Monoclinic Ge4S5Se3 from first principles

This crystal was derived from Pt4S5Se3 (Pm; itself made from PtS2 by substitution) by replacing Pt by Ge.

Method
We optimised the atoms and lattice with plane-wave PBE+D3(BJ), keeping the symmetry.

Computing times, on virtual CPUs of a shared Intel Xeon (Granite Rapids) server
Method | k-points | One run
PBE+D3(BJ) | 5×8×3 | 3.6 min on 2 CPUs
r2SCAN | 5×8×3 | 3.3 min on 1 CPU
One run is the wall time to compute the 12-atom cell from scratch, at fixed geometry with those k-points, plus any analysis of its bands, orbitals and charges, which differs between methods.

The cell's proportions changed by 29% as it relaxed. The formation energy's elemental references include the S8 molecule.

Structure
The crystal is monoclinic (Pm). Its primitive cell in POSCAR format:
Ge4S5Se3
1.0
6.0294 0 0.0311
0 3.488 0
0.0422 0 11.6859
S Se Ge
5 3 4
Direct
0.1693 0.5 0.1231
0.1676 0.5 0.6173
0.3284 0 0.3791
0.6649 0 0.1213
0.3339 0 0.8857
0.8348 0.5 0.3674
0.8411 0.5 0.8731
0.6598 0 0.6291
0.0054 0 0.0055
0.0033 0 0.5002
0.4996 0.5 0.0024
0.4918 0.5 0.4958

Properties
Method | Formation energy (eV/atom) | Volume per atom (Å³)
PBE+D3(BJ) | −0.274 | 20.48

It has no band gap in PBE+D3(BJ).